Relaxed structures: GaAl2P3

In GaAl2P3, one Ga atom in 8 (site 2 of 2) was replaced by B or Ge. All runs used one cell of 48 atoms, in which the atoms and the lattice relaxed.

GaAl2P3 (P3m1), relaxed in r2SCAN:
{"group": "P3m1", "cell": {"a": 3.859, "c": 19.049}, "sites": [["Al", "1a", 0, 0, 0.1665], ["Al", "1a", 0, 0, 0.5004], ["Al", "1c", "2/3", "1/3", 0.3334], ["Al", "1c", "2/3", "1/3", 0.9997], ["Ga", "1a", 0, 0, 0.8328], ["Ga", "1c", "2/3", "1/3", 0.6667], ["P", "1a", 0, 0, 0.0416], ["P", "1a", 0, 0, 0.3754], ["P", "1a", 0, 0, 0.7083], ["P", "1c", "2/3", "1/3", 0.2085], ["P", "1c", "2/3", "1/3", 0.5421], ["P", "1c", "2/3", "1/3", 0.8748]]}

GaAl2P3 (P3m1), relaxed in r2SCAN+D3(BJ):
{"group": "P3m1", "cell": {"a": 3.843, "c": 18.97}, "sites": [["Al", "1a", 0, 0, 0.4996], ["Al", "1a", 0, 0, 0.8336], ["Al", "1c", "2/3", "1/3", 0.0004], ["Al", "1c", "2/3", "1/3", 0.6666], ["Ga", "1a", 0, 0, 0.1673], ["Ga", "1c", "2/3", "1/3", 0.3333], ["P", "1a", 0, 0, 0.2917], ["P", "1a", 0, 0, 0.6245], ["P", "1a", 0, 0, 0.9584], ["P", "1c", "2/3", "1/3", 0.1253], ["P", "1c", "2/3", "1/3", 0.4579], ["P", "1c", "2/3", "1/3", 0.7915]]}

B substituting for Ga (site 2 of 2) in GaAl2P3 (P3m1), 1 in 8, relaxed in r2SCAN:
{"group": "P3m1", "cell": {"a": 7.666, "c": 18.938}, "sites": [["Al", "1a", 0, 0, 0.0004], ["Al", "1a", 0, 0, 0.3333], ["Al", "1c", "2/3", "1/3", 0.1663], ["Al", "1c", "2/3", "1/3", 0.5008], ["Al", "3d", 0.0008, 0.5004, 0.9973], ["Al", "3d", 0.0009, 0.5005, 0.3354], ["Al", "3d", 0.1637, 0.3274, 0.5043], ["Al", "3d", 0.1673, 0.3346, 0.1664], ["B", "1a", 0, 0, 0.6665], ["Ga", "1c", "2/3", "1/3", 0.8324], ["Ga", "3d", 0.1633, 0.3267, 0.8287], ["Ga", "3d", 0.501, 0.002, 0.6664], ["P", "1a", 0, 0, 0.2082], ["P", "1a", 0, 0, 0.5573], ["P", "1a", 0, 0, 0.8758], ["P", "1c", "2/3", "1/3", 0.0402], ["P", "1c", "2/3", "1/3", 0.3761], ["P", "1c", "2/3", "1/3", 0.7084], ["P", "3d", 0.0001, 0.5, 0.2097], ["P", "3d", 0.003, 0.5015, 0.8714], ["P", "3d", 0.1504, 0.3008, 0.7032], ["P", "3d", 0.1652, 0.3303, 0.3784], ["P", "3d", 0.1674, 0.3347, 0.0411], ["P", "3d", 0.5001, 0.0002, 0.5423]]}

B substituting for Ga (site 2 of 2) in GaAl2P3 (P3m1), 1 in 8, relaxed in PBEsol:
{"group": "P3m1", "cell": {"a": 7.65, "c": 18.894}, "sites": [["Al", "1a", 0, 0, 0.0007], ["Al", "1a", 0, 0, 0.3329], ["Al", "1c", "2/3", "1/3", 0.1662], ["Al", "1c", "2/3", "1/3", 0.5011], ["Al", "3d", 0.0009, 0.5004, 0.9969], ["Al", "3d", 0.0012, 0.5006, 0.3357], ["Al", "3d", 0.1632, 0.3264, 0.5046], ["Al", "3d", 0.1675, 0.335, 0.1664], ["B", "1a", 0, 0, 0.6668], ["Ga", "1c", "2/3", "1/3", 0.8325], ["Ga", "3d", 0.1631, 0.3261, 0.8284], ["Ga", "3d", 0.5009, 0.0018, 0.6666], ["P", "1a", 0, 0, 0.2078], ["P", "1a", 0, 0, 0.5583], ["P", "1a", 0, 0, 0.8759], ["P", "1c", "2/3", "1/3", 0.0399], ["P", "1c", "2/3", "1/3", 0.3763], ["P", "1c", "2/3", "1/3", 0.7085], ["P", "3d", 0, 0.5, 0.5424], ["P", "3d", 0.0035, 0.5018, 0.8709], ["P", "3d", 0.1495, 0.2991, 0.7029], ["P", "3d", 0.1649, 0.3298, 0.3786], ["P", "3d", 0.1676, 0.3351, 0.0411], ["P", "3d", 0.5, 0.0001, 0.2099]]}

B substituting for Ga (site 2 of 2) in GaAl2P3 (P3m1), 1 in 8, relaxed in r2SCAN+D3(BJ):
{"group": "P3m1", "cell": {"a": 7.632, "c": 18.861}, "sites": [["Al", "1a", 0, 0, 0.0004], ["Al", "1a", 0, 0, 0.3332], ["Al", "1c", "2/3", "1/3", 0.1662], ["Al", "1c", "2/3", "1/3", 0.5009], ["Al", "3d", 0.0008, 0.5004, 0.9972], ["Al", "3d", 0.001, 0.5005, 0.3354], ["Al", "3d", 0.1636, 0.3271, 0.5043], ["Al", "3d", 0.1673, 0.3347, 0.1664], ["B", "1a", 0, 0, 0.6665], ["Ga", "1c", "2/3", "1/3", 0.8324], ["Ga", "3d", 0.1633, 0.3267, 0.8287], ["Ga", "3d", 0.5009, 0.0017, 0.6665], ["P", "1a", 0, 0, 0.2082], ["P", "1a", 0, 0, 0.5573], ["P", "1a", 0, 0, 0.8758], ["P", "1c", "2/3", "1/3", 0.0401], ["P", "1c", "2/3", "1/3", 0.3762], ["P", "1c", "2/3", "1/3", 0.7084], ["P", "3d", 0, 0.5, 0.2098], ["P", "3d", 0.0031, 0.5016, 0.8714], ["P", "3d", 0.1504, 0.3008, 0.7032], ["P", "3d", 0.1651, 0.3302, 0.3784], ["P", "3d", 0.1674, 0.3348, 0.0411], ["P", "3d", 0.5001, 0.0001, 0.5423]]}

Ge substituting for Ga (site 2 of 2) in GaAl2P3 (P3m1), 1 in 8, spin-polarized, relaxed in r2SCAN:
{"group": "P3m1", "cell": {"a": 7.734, "c": 19.02}, "sites": [["Al", "1a", 0, 0, 0.3337], ["Al", "1a", 0, 0, 0.999], ["Al", "1c", "2/3", "1/3", 0.1667], ["Al", "1c", "2/3", "1/3", 0.4998], ["Al", "3d", 0.0004, 0.5002, 0.3334], ["Al", "3d", 0.1665, 0.3331, 0.1664], ["Al", "3d", 0.1669, 0.3338, 0.5007], ["Al", "3d", 0.5001, 0.0002, 0.9998], ["Ga", "1c", "2/3", "1/3", 0.833], ["Ga", "3d", 0.1675, 0.335, 0.8331], ["Ga", "3d", 0.5007, 0.0014, 0.666], ["Ge", "1a", 0, 0, 0.6692], ["P", "1a", 0, 0, 0.2085], ["P", "1a", 0, 0, 0.5424], ["P", "1a", 0, 0, 0.8735], ["P", "1c", "2/3", "1/3", 0.0416], ["P", "1c", "2/3", "1/3", 0.3749], ["P", "1c", "2/3", "1/3", 0.7084], ["P", "3d", 0.0003, 0.5001, 0.2084], ["P", "3d", 0.1665, 0.333, 0.0413], ["P", "3d", 0.1666, 0.3331, 0.3756], ["P", "3d", 0.1705, 0.341, 0.7086], ["P", "3d", 0.5002, 0.0004, 0.8747], ["P", "3d", 0.5002, 0.0004, 0.5417]]}

Ge substituting for Ga (site 2 of 2) in GaAl2P3 (P3m1), 1 in 8, spin-polarized, relaxed in PBEsol:
{"group": "P3m1", "cell": {"a": 7.72, "c": 18.971}, "sites": [["Al", "1a", 0, 0, 0.3338], ["Al", "1a", 0, 0, 0.9988], ["Al", "1c", "2/3", "1/3", 0.1667], ["Al", "1c", "2/3", "1/3", 0.4998], ["Al", "3d", 0.0005, 0.5002, 0.3335], ["Al", "3d", 0.1665, 0.3331, 0.1664], ["Al", "3d", 0.1669, 0.3338, 0.5009], ["Al", "3d", 0.5001, 0.0002, 0.9997], ["Ga", "1c", "2/3", "1/3", 0.8331], ["Ga", "3d", 0.1675, 0.335, 0.8331], ["Ga", "3d", 0.5009, 0.0018, 0.6661], ["Ge", "1a", 0, 0, 0.6695], ["P", "1a", 0, 0, 0.2085], ["P", "1a", 0, 0, 0.5428], ["P", "1a", 0, 0, 0.8732], ["P", "1c", "2/3", "1/3", 0.0415], ["P", "1c", "2/3", "1/3", 0.3749], ["P", "1c", "2/3", "1/3", 0.7085], ["P", "3d", 0.0003, 0.5002, 0.2084], ["P", "3d", 0.1665, 0.3329, 0.0411], ["P", "3d", 0.1665, 0.333, 0.3757], ["P", "3d", 0.1704, 0.3408, 0.7085], ["P", "3d", 0.5002, 0.0004, 0.8744], ["P", "3d", 0.5003, 0.0006, 0.5418]]}

Ge substituting for Ga (site 2 of 2) in GaAl2P3 (P3m1), 1 in 8, spin-polarized, relaxed in r2SCAN+D3(BJ):
{"group": "P3m1", "cell": {"a": 7.7, "c": 18.937}, "sites": [["Al", "1a", 0, 0, 0.3337], ["Al", "1a", 0, 0, 0.9989], ["Al", "1c", "2/3", "1/3", 0.1667], ["Al", "1c", "2/3", "1/3", 0.4998], ["Al", "3d", 0.0004, 0.5002, 0.3335], ["Al", "3d", 0.1666, 0.3331, 0.1664], ["Al", "3d", 0.1669, 0.3337, 0.5008], ["Al", "3d", 0.5001, 0.0002, 0.9998], ["Ga", "1c", "2/3", "1/3", 0.833], ["Ga", "3d", 0.1675, 0.3349, 0.8331], ["Ga", "3d", 0.5008, 0.0016, 0.666], ["Ge", "1a", 0, 0, 0.6694], ["P", "1a", 0, 0, 0.2085], ["P", "1a", 0, 0, 0.5427], ["P", "1a", 0, 0, 0.8734], ["P", "1c", "2/3", "1/3", 0.0416], ["P", "1c", "2/3", "1/3", 0.3749], ["P", "1c", "2/3", "1/3", 0.7084], ["P", "3d", 0.0003, 0.5001, 0.2084], ["P", "3d", 0.1665, 0.3329, 0.0412], ["P", "3d", 0.1665, 0.333, 0.3757], ["P", "3d", 0.1704, 0.3408, 0.7085], ["P", "3d", 0.5002, 0.0003, 0.8746], ["P", "3d", 0.5002, 0.0005, 0.5417]]}
